Crystal record: Sr2Y2O5 (C2/m)

Sr2Y2O5 was modelled from Sr2Sc2O5 (C2/m) by replacing Sc by Y.

How was it computed?
The geometry is from HSE06 (our DFT code, 420 eV cutoff) under symmetry constraints. Single-point runs followed with SCAN (VASP). Values from r2SCAN (our DFT code) and the machine-learned potential MACE-MPA-0 follow a separate relaxation.

Computing times, on virtual CPUs of a shared AMD EPYC server
Method | k-points | One run
HSE06 (our DFT code) | 6×6×4 | 73 s on 2 CPUs
r2SCAN (our DFT code) | 7×7×5 | 69 s on 1 CPU
SCAN (VASP) | 7×7×5 | not given
MACE-MPA-0 | n/a | under 1 s on 1 CPU
One run is the wall time to compute the 9-atom cell from scratch, at fixed geometry with those k-points, plus any analysis of its bands, orbitals and charges, which differs between methods. Semilocal runs correct the energies, forces and stresses of HSE06 (our DFT code) for a coarse k-mesh, and a single run's time leaves them out.

The cell's proportions changed by 27% as it relaxed.

Where are the atoms?
{"space_group": "C2/m (No. 12)", "abc_angstrom": [12.058, 4.181, 6.967], "angles": [90, 125.12, 90], "sites": [["O", "2a", 0, 0, 0], ["O", "4i", 0.1223, 0, 0.7442], ["O", "4i", 0.3487, 0, 0.6326], ["Y", "4i", 0.1096, 0, 0.4095], ["Sr", "4i", 0.3716, 0, 0.014]]}

Sr has 7 O at 2.46 to 2.81 Å; Y has 6 O at 2.21 to 2.36 Å.

What does the calculation predict?
Property | Method and value
Band gap (eV) | HSE06 gives 4.87, r2SCAN gives 3.87, SCAN gives 3.83
Formation energy (eV/atom) | HSE06 gives −3.258, r2SCAN gives −3.438, MACE-MPA-0 gives −3.286
Volume per atom (Å³) | HSE06 gives 15.96, r2SCAN gives 16.04, MACE-MPA-0 gives 16.49
Bulk modulus (GPa) | MACE-MPA-0 gives 105
Shear modulus (GPa) | MACE-MPA-0 gives 48
Debye temperature from elasticity (K) | MACE-MPA-0 gives 411
Highest TO phonon at Γ (cm⁻¹) | HSE06 gives 537, r2SCAN gives 532, MACE-MPA-0 gives 501

In HSE06 the gap is nearly direct.

What is known of its stability?
At 0 K, HSE06 finds no imaginary vibration at the zone centre.